Relaxed structures: Au2ZnSnS4

In Au2ZnSnS4, every Sn atom was replaced by Si, Ge or Hf. Each began in the structure of Au2ZnSnS4, and the atoms and the lattice relaxed within its symmetry.

Au2ZnSnS4 (I-42m), unstable to distortion according to a learned potential, relaxed in WC (SIESTA):
{"group": "I-42m", "cell": {"a": 5.558, "c": 11.713}, "sites": [["Au", "4d", 0, 0.5, 0.25], ["S", "8i", 0.2411, 0.2411, 0.3788], ["Sn", "2a", 0, 0, 0], ["Zn", "2b", 0, 0, 0.5]]}

Au2ZnSiS4 (I-42m), unstable to distortion according to a learned potential, relaxed in PBEsol (Quantum ESPRESSO):
{"group": "I-42m", "cell": {"a": 5.287, "c": 11.434}, "sites": [["Au", "4d", 0, 0.5, 0.25], ["S", "8i", 0.2344, 0.2344, 0.89], ["Si", "2a", 0, 0, 0], ["Zn", "2b", 0, 0, 0.5]]}

Au2ZnSiS4 (I-42m), unstable to distortion according to a learned potential, relaxed in WC (SIESTA):
{"group": "I-42m", "cell": {"a": 5.312, "c": 11.586}, "sites": [["Au", "4d", 0, 0.5, 0.25], ["S", "8i", 0.2344, 0.2344, 0.8898], ["Si", "2a", 0, 0, 0], ["Zn", "2b", 0, 0, 0.5]]}

Au2ZnGeS4 (I-42m), unstable to distortion according to a learned potential, relaxed in r2SCAN (our DFT code):
{"group": "I-42m", "cell": {"a": 5.361, "c": 11.775}, "sites": [["Au", "4d", 0, 0.5, 0.25], ["Ge", "2a", 0, 0, 0], ["S", "8i", 0.2416, 0.2416, 0.8881], ["Zn", "2b", 0, 0, 0.5]]}

Au2ZnGeS4 (I-42m), unstable to distortion according to a learned potential, relaxed in WC (SIESTA):
{"group": "I-42m", "cell": {"a": 5.392, "c": 11.693}, "sites": [["Au", "4d", 0, 0.5, 0.25], ["Ge", "2a", 0, 0, 0], ["S", "8i", 0.2441, 0.2441, 0.885], ["Zn", "2b", 0, 0, 0.5]]}

Au2ZnHfS4 (I-42m), unstable to distortion according to a learned potential, relaxed in PBEsol (Quantum ESPRESSO):
{"group": "I-42m", "cell": {"a": 5.639, "c": 10.937}, "sites": [["Au", "4d", 0, 0.5, 0.25], ["Hf", "2a", 0, 0, 0], ["S", "8i", 0.2438, 0.2438, 0.3821], ["Zn", "2b", 0, 0, 0.5]]}

Au2ZnHfS4 (I-42m), unstable to distortion according to a learned potential, relaxed in WC (SIESTA):
{"group": "I-42m", "cell": {"a": 5.634, "c": 11.133}, "sites": [["Au", "4d", 0, 0.5, 0.25], ["Hf", "2a", 0, 0, 0], ["S", "8i", 0.2462, 0.2462, 0.3829], ["Zn", "2b", 0, 0, 0.5]]}

Au2ZnGeS4 (I-42m), held on the lattice of Au2ZnSnS4, relaxed in r2SCAN (our DFT code):
{"group": "I-42m", "cell": {"a": 5.535, "c": 11.798}, "sites": [["Au", "4d", 0, 0.5, 0.25], ["Ge", "2a", 0, 0, 0], ["S", "8i", 0.2397, 0.2397, 0.888], ["Zn", "2b", 0, 0, 0.5]]}

Au2ZnGeS4 (I-42m), held on the lattice of Au2ZnSnS4, relaxed in WC (SIESTA):
{"group": "I-42m", "cell": {"a": 5.558, "c": 11.713}, "sites": [["Au", "4d", 0, 0.5, 0.25], ["Ge", "2a", 0, 0, 0], ["S", "8i", 0.2426, 0.2426, 0.8844], ["Zn", "2b", 0, 0, 0.5]]}
